Relaxed structures: TlAsTe2

Films of TlAsTe2 with (11-20) faces were cut to different thicknesses. Each has the bulk's composition, and bare surfaces. Indices refer to the conventional cell of the ordered crystal (R3m). The in-plane lattice was held at the bulk's, and all atoms relaxed.

TlAsTe2 (R3m), relaxed in r2SCAN+rVV10:
{"group": "R3m", "cell": {"a": 4.172, "c": 24.213}, "sites": [["As", "3a", 0, 0, 0.8299], ["Te", "3a", 0, 0, 0.2289], ["Te", "3a", 0, 0, 0.4282], ["Tl", "3a", 0, 0, 0.9998]]}

The (11-20) surface of TlAsTe2 (R3m), 4.2 Å film, relaxed in HSE06:
8
Lattice="8.507 0.041 0 -2.0943 6.9432 0 0 0 15.075" pbc="T T F"
Tl -0.485 3.146 6.177
Te 0.327 6.336 6.286
As 3.177 2.678 6.946
Te 4.197 5.166 6.907
As 2.13 6.15 8.129
Te 5.244 1.694 8.168
Te 1.374 2.864 8.789
Tl -1.532 6.618 8.898

The (11-20) surface of TlAsTe2 (R3m), 4.2 Å film, relaxed in PBEsol:
8
Lattice="8.2972 0.0002 0 -2.0756 6.8813 0 0 0 15.075" pbc="T T F"
Tl -1.012 3.367 6.341
Te 4.241 5.043 6.629
Te 0.353 6.331 6.657
As 3.373 2.372 6.824
As 2.335 5.813 8.251
Te 5.279 1.602 8.446
Te 1.391 2.89 8.418
Tl -2.05 6.807 8.734

The (11-20) surface of TlAsTe2 (R3m), 4.2 Å film, relaxed in r2SCAN:
8
Lattice="8.511 0.03 0 -2.1044 6.9767 0 0 0 15.075" pbc="T T F"
Tl -0.475 3.137 6.191
Te 0.299 6.357 6.249
Te 4.21 5.196 6.915
As 3.163 2.703 6.977
As 2.11 6.191 8.098
Te 5.262 1.707 8.16
Te 1.351 2.869 8.826
Tl -1.527 6.626 8.884

The (11-20) surface of TlAsTe2 (R3m), 6.2 Å film, relaxed in HSE06:
12
Lattice="8.507 0.041 0 -2.0943 6.9432 0 0 0 17.1501" pbc="T T F"
Tl 7.362 3.436 6.222
Te 4.556 5.055 6.341
Te 0.37 6.114 6.537
As 3.627 2.731 6.671
Te 5.212 1.71 8.575
Te 1.721 3.043 8.575
As 1.981 5.759 8.575
Tl 6.425 6.917 8.575
As 3.627 2.731 10.479
Te 0.37 6.114 10.613
Te 4.556 5.055 10.809
Tl 7.362 3.436 10.928

The (11-20) surface of TlAsTe2 (R3m), 6.2 Å film, relaxed in PBEsol:
12
Lattice="8.2972 0.0002 0 -2.0756 6.8813 0 0 0 17.1501" pbc="T T F"
Tl 7.171 3.437 6.354
Te 4.342 4.969 6.537
Te 0.362 6.131 6.534
As 3.47 2.583 6.737
Te 5.207 1.584 8.575
Te 1.49 2.974 8.575
As 2.046 5.705 8.575
Tl -1.971 6.836 8.575
As 3.47 2.583 10.413
Te 4.342 4.969 10.613
Te 0.362 6.131 10.616
Tl 7.171 3.437 10.796

The (11-20) surface of TlAsTe2 (R3m), 6.2 Å film, relaxed in r2SCAN:
12
Lattice="8.511 0.03 0 -2.1044 6.9767 0 0 0 17.1501" pbc="T T F"
Tl 7.379 3.423 6.254
Te 4.566 5.073 6.355
Te 0.328 6.15 6.524
As 3.642 2.748 6.676
Te 5.263 1.702 8.575
Te 1.685 3.036 8.575
As 1.932 5.785 8.575
Tl 6.412 6.962 8.575
As 3.642 2.748 10.475
Te 0.328 6.15 10.626
Te 4.566 5.073 10.795
Tl 7.379 3.423 10.896

The (11-20) surface of TlAsTe2 (R3m), 8.3 Å film, relaxed in HSE06:
16
Lattice="8.507 0.041 0 -2.0943 6.9432 0 0 0 19.2251" pbc="T T F"
Tl -0.854 3.411 6.087
Te 0.423 6.333 6.361
Te 4.268 5.081 6.53
As 3.438 2.544 6.702
As 2.303 5.932 8.133
Te 5.291 1.593 8.264
Te 1.454 2.923 8.363
Tl -1.892 6.836 8.471
Tl -0.845 3.364 10.754
Te 0.406 6.394 10.862
Te 4.244 5.065 10.961
As 3.35 2.46 11.092
As 2.391 6.016 12.523
Te 5.315 1.609 12.696
Te 1.47 2.861 12.864
Tl -1.901 6.883 13.138

The (11-20) surface of TlAsTe2 (R3m), 8.3 Å film, relaxed in PBEsol:
16
Lattice="8.2972 0.0002 0 -2.0756 6.8813 0 0 0 19.2251" pbc="T T F"
Tl 7.204 3.486 6.374
Te 0.417 6.304 6.541
Te 4.25 5 6.596
As 3.392 2.378 6.844
As 2.29 5.736 8.358
Te 5.25 1.572 8.503
Te 1.431 2.939 8.53
Tl -2.025 6.811 8.463
Te 4.212 5.013 10.723
Te 0.393 6.379 10.695
Tl -0.988 3.371 10.762
As 3.328 2.295 10.868
As 2.354 5.818 12.381
Te 5.288 1.559 12.63
Te 1.455 2.863 12.684
Tl 8.241 0.046 12.852

The (11-20) surface of TlAsTe2 (R3m), 8.3 Å film, relaxed in r2SCAN:
16
Lattice="8.511 0.03 0 -2.1044 6.9767 0 0 0 19.2251" pbc="T T F"
Tl -0.886 3.42 6.132
Te 0.384 6.358 6.373
Te 4.293 5.102 6.516
As 3.463 2.549 6.725
As 2.295 5.939 8.128
Te 5.325 1.596 8.297
Te 1.458 2.946 8.387
Tl -1.938 6.878 8.487
Tl -0.886 3.39 10.738
Te 0.406 6.434 10.838
Te 4.273 5.084 10.929
As 3.347 2.45 11.097
As 2.411 6.038 12.5
Te 5.345 1.613 12.709
Te 1.436 2.869 12.852
Tl -1.938 6.908 13.093

The (11-20) surface of TlAsTe2 (R3m), 10.4 Å film, relaxed in HSE06:
20
Lattice="8.507 0.041 0 -2.0943 6.9432 0 0 0 21.3002" pbc="T T F"
Tl 7.372 3.516 6.111
Te 4.45 5.052 6.341
Te 0.345 6.223 6.669
As 3.594 2.653 6.785
Te 5.354 1.655 8.462
As 2.189 5.769 8.499
Tl 6.269 6.873 8.454
Te 1.679 3.029 8.626
As 3.637 2.548 10.65
Tl 7.364 3.432 10.65
Te 4.541 5.025 10.65
Te 0.568 6.289 10.65
Te 1.679 3.029 12.674
Te 5.354 1.655 12.838
As 2.189 5.769 12.801
Tl 6.269 6.873 12.846
As 3.594 2.653 14.515
Te 0.345 6.223 14.631
Te 4.45 5.052 14.96
Tl 7.372 3.516 15.189

The (11-20) surface of TlAsTe2 (R3m), 10.4 Å film, relaxed in PBEsol:
20
Lattice="8.2972 0.0002 0 -2.0756 6.8813 0 0 0 21.3002" pbc="T T F"
Tl 7.183 3.524 6.333
Te 4.255 4.982 6.507
Te 0.365 6.246 6.605
As 3.441 2.484 6.838
As 2.238 5.691 8.484
Tl 6.24 6.798 8.54
Te 5.257 1.576 8.564
Te 1.486 2.96 8.618
As 3.434 2.388 10.65
Tl 7.162 3.45 10.65
Te 4.292 4.967 10.65
Te 0.446 6.239 10.65
Te 5.257 1.576 12.736
Te 1.486 2.96 12.682
As 2.238 5.691 12.817
Tl 6.24 6.798 12.76
As 3.441 2.484 14.463
Te 0.365 6.246 14.695
Te 4.255 4.982 14.794
Tl 7.183 3.524 14.967

The (11-20) surface of TlAsTe2 (R3m), 10.4 Å film, relaxed in r2SCAN:
20
Lattice="8.511 0.03 0 -2.1044 6.9767 0 0 0 21.3002" pbc="T T F"
Tl 7.384 3.501 6.143
Te 4.451 5.082 6.344
Te 0.313 6.243 6.635
As 3.606 2.669 6.766
Te 5.369 1.653 8.466
As 2.169 5.796 8.472
Tl 6.278 6.905 8.473
Te 1.654 3.028 8.595
As 3.634 2.558 10.65
Tl 7.384 3.448 10.65
Te 4.541 5.045 10.65
Te 0.531 6.316 10.65
Te 1.654 3.028 12.705
Te 5.369 1.653 12.835
As 2.169 5.796 12.829
Tl 6.278 6.905 12.828
As 3.606 2.669 14.534
Te 0.313 6.243 14.665
Te 4.451 5.082 14.957
Tl 7.384 3.501 15.157

The (11-20) surface of TlAsTe2 (R3m), 10.4 Å film, relaxed in r2SCAN+rVV10:
20
Lattice="8.4235 0.025 0 -2.0866 6.9178 0 0 0 21.3002" pbc="T T F"
Tl 7.33 3.464 6.217
Te 4.376 5.062 6.427
Te 0.309 6.213 6.619
As 3.555 2.624 6.783
Te 5.317 1.622 8.506
As 2.179 5.748 8.461
Tl 6.281 6.861 8.549
Te 1.59 2.985 8.585
As 3.556 2.494 10.65
Tl 7.313 3.423 10.65
Te 4.444 4.995 10.65
Te 0.492 6.253 10.65
Te 1.59 2.985 12.715
Te 5.317 1.622 12.794
As 2.179 5.748 12.839
Tl 6.281 6.861 12.751
As 3.555 2.624 14.517
Te 0.309 6.213 14.681
Te 4.376 5.062 14.873
Tl 7.33 3.464 15.083
